Relaxed structures: CaCu5

One point defect at a time was put into CaCu5: Ca vacancy; Cu vacancy (8-fold site); Cu interstitial. The perfect cell has 36 atoms. Its lattice was held, and the atoms relaxed.

A neutral Ca vacancy in CaCu5 (P6/mmm), 36-atom cell, relaxed in PBE:
{"group": "R-3m", "cell": {"a": 8.873, "c": 24.281}, "sites": [["Ca", "3b", 0, 0, 0.5], ["Ca", "6c", 0, 0, 0.164], ["Ca", "6c", 0, 0, 0.3331], ["Cu", "18f", 0, 0.3098, 0], ["Cu", "18g", 0, 0.3317, 0.5], ["Cu", "18h", 0.0002, 0.5001, 0.0807], ["Cu", "18h", 0.0033, 0.5016, 0.2492], ["Cu", "18h", 0.0034, 0.5017, 0.4179]]}

A neutral Cu vacancy (8-fold site) in CaCu5 (P6/mmm), 36-atom cell, relaxed in PBE:
{"group": "C2/m", "cell": {"a": 15.369, "b": 8.873, "c": 9.579, "beta": 122.33}, "sites": [["Ca", "4i", 0.0829, 0, 0.2493], ["Ca", "4i", 0.0831, 0.5, 0.7513], ["Ca", "4i", 0.2494, 0.5, 0.2498], ["Cu", "2c", 0, 0, 0.5], ["Cu", "4e", 0.25, 0.25, 0], ["Cu", "4f", 0.25, 0.25, 0.5], ["Cu", "4i", 0.1656, 0.5, 0.4957], ["Cu", "4i", 0.1697, 0, 0.9992], ["Cu", "8j", 0.082, 0.3318, 0.2457], ["Cu", "8j", 0.0821, 0.2444, 0], ["Cu", "8j", 0.083, 0.2516, 0.4994], ["Cu", "8j", 0.0836, 0.167, 0.7497], ["Cu", "8j", 0.2498, 0.3343, 0.7495]]}

A neutral Cu interstitial in CaCu5 (P6/mmm), 36-atom cell, relaxed in PBE:
{"group": "R-3m", "cell": {"a": 8.873, "c": 24.281}, "sites": [["Ca", "6c", 0, 0, 0.0848], ["Ca", "6c", 0, 0, 0.2427], ["Ca", "6c", 0, 0, 0.3925], ["Cu", "3b", 0, 0, 0.5], ["Cu", "9d", 0, 0.5, 0.5], ["Cu", "9e", 0, 0.5, 0], ["Cu", "18h", 0.0045, 0.5022, 0.1668], ["Cu", "18h", 0.0055, 0.5027, 0.6651], ["Cu", "36i", 0.0003, 0.3302, 0.5833]]}
